Relaxed structures: Ga4AsBi3

In Ga4AsBi3, every Ga atom was replaced by Al, In or Tl. Each began in the structure of Ga4AsBi3, and the atoms and the lattice relaxed within its symmetry.

Ga4AsBi3 (P-43m), relaxed in OFR2 (VASP):
{"group": "P-43m", "cell": {"a": 6.139}, "sites": [["As", "1a", 0, 0, 0], ["Bi", "3c", 0, 0.5, 0.5], ["Ga", "4e", 0.2366, 0.2366, 0.2366]]}

Ga4AsBi3 (P-43m), relaxed in HISS (our DFT code):
{"group": "P-43m", "cell": {"a": 6.135}, "sites": [["As", "1a", 0, 0, 0], ["Bi", "3c", 0, 0.5, 0.5], ["Ga", "4e", 0.2373, 0.2373, 0.2373]]}

Ga4AsBi3 (P-43m), relaxed in HSE06 (our DFT code):
{"group": "P-43m", "cell": {"a": 6.185}, "sites": [["As", "1a", 0, 0, 0], ["Bi", "3c", 0, 0.5, 0.5], ["Ga", "4e", 0.2372, 0.2372, 0.2372]]}

Al4AsBi3 (P-43m), relaxed in r2SCAN (our DFT code):
{"group": "P-43m", "cell": {"a": 6.189}, "sites": [["Al", "4e", 0.2366, 0.2366, 0.2366], ["As", "1a", 0, 0, 0], ["Bi", "3c", 0, 0.5, 0.5]]}

Al4AsBi3 (P-43m), relaxed in PBEsol (our DFT code):
{"group": "P-43m", "cell": {"a": 6.177}, "sites": [["Al", "4e", 0.2364, 0.2364, 0.2364], ["As", "1a", 0, 0, 0], ["Bi", "3c", 0, 0.5, 0.5]]}

Al4AsBi3 (P-43m), relaxed in OFR2 (VASP):
{"group": "P-43m", "cell": {"a": 6.156}, "sites": [["Al", "4e", 0.2368, 0.2368, 0.2368], ["As", "1a", 0, 0, 0], ["Bi", "3c", 0, 0.5, 0.5]]}

Al4AsBi3 (P-43m), relaxed in HSE06 (our DFT code):
{"group": "P-43m", "cell": {"a": 6.179}, "sites": [["Al", "4e", 0.2369, 0.2369, 0.2369], ["As", "1a", 0, 0, 0], ["Bi", "3c", 0, 0.5, 0.5]]}

In4AsBi3 (P-43m), relaxed in PBEsol (our DFT code):
{"group": "P-43m", "cell": {"a": 6.561}, "sites": [["As", "1a", 0, 0, 0], ["Bi", "3c", 0, 0.5, 0.5], ["In", "4e", 0.2374, 0.2374, 0.2374]]}

In4AsBi3 (P-43m), relaxed in OFR2 (VASP):
{"group": "P-43m", "cell": {"a": 6.547}, "sites": [["As", "1a", 0, 0, 0], ["Bi", "3c", 0, 0.5, 0.5], ["In", "4e", 0.2377, 0.2377, 0.2377]]}

In4AsBi3 (P-43m), relaxed in HSE06 (our DFT code):
{"group": "P-43m", "cell": {"a": 6.585}, "sites": [["As", "1a", 0, 0, 0], ["Bi", "3c", 0, 0.5, 0.5], ["In", "4e", 0.2379, 0.2379, 0.2379]]}

Tl4AsBi3 (P-43m), relaxed in PBEsol (our DFT code):
{"group": "P-43m", "cell": {"a": 6.7}, "sites": [["As", "1a", 0, 0, 0], ["Bi", "3c", 0, 0.5, 0.5], ["Tl", "4e", 0.2372, 0.2372, 0.2372]]}

Tl4AsBi3 (P-43m), relaxed in OFR2 (VASP):
{"group": "P-43m", "cell": {"a": 6.694}, "sites": [["As", "1a", 0, 0, 0], ["Bi", "3c", 0, 0.5, 0.5], ["Tl", "4e", 0.2375, 0.2375, 0.2375]]}

Tl4AsBi3 (P-43m), relaxed in HISS (our DFT code):
{"group": "P-43m", "cell": {"a": 6.668}, "sites": [["As", "1a", 0, 0, 0], ["Bi", "3c", 0, 0.5, 0.5], ["Tl", "4e", 0.2378, 0.2378, 0.2378]]}

Tl4AsBi3 (P-43m), relaxed in HSE06 (our DFT code):
{"group": "P-43m", "cell": {"a": 6.729}, "sites": [["As", "1a", 0, 0, 0], ["Bi", "3c", 0, 0.5, 0.5], ["Tl", "4e", 0.2378, 0.2378, 0.2378]]}

In4AsBi3 (P-43m), held on the lattice of Ga4AsBi3, relaxed in r2SCAN (our DFT code):
{"group": "P-43m", "cell": {"a": 6.181}, "sites": [["As", "1a", 0, 0, 0], ["Bi", "3c", 0, 0.5, 0.5], ["In", "4e", 0.2369, 0.2369, 0.2369]]}

In4AsBi3 (P-43m), held on the lattice of Ga4AsBi3, relaxed in PBEsol (our DFT code):
{"group": "P-43m", "cell": {"a": 6.164}, "sites": [["As", "1a", 0, 0, 0], ["Bi", "3c", 0, 0.5, 0.5], ["In", "4e", 0.2367, 0.2367, 0.2367]]}

In4AsBi3 (P-43m), held on the lattice of Ga4AsBi3, relaxed in OFR2 (VASP):
{"group": "P-43m", "cell": {"a": 6.139}, "sites": [["As", "1a", 0, 0, 0], ["Bi", "3c", 0, 0.5, 0.5], ["In", "4e", 0.2369, 0.2369, 0.2369]]}

In4AsBi3 (P-43m), held on the lattice of Ga4AsBi3, relaxed in HSE06 (our DFT code):
{"group": "P-43m", "cell": {"a": 6.185}, "sites": [["As", "1a", 0, 0, 0], ["Bi", "3c", 0, 0.5, 0.5], ["In", "4e", 0.2372, 0.2372, 0.2372]]}
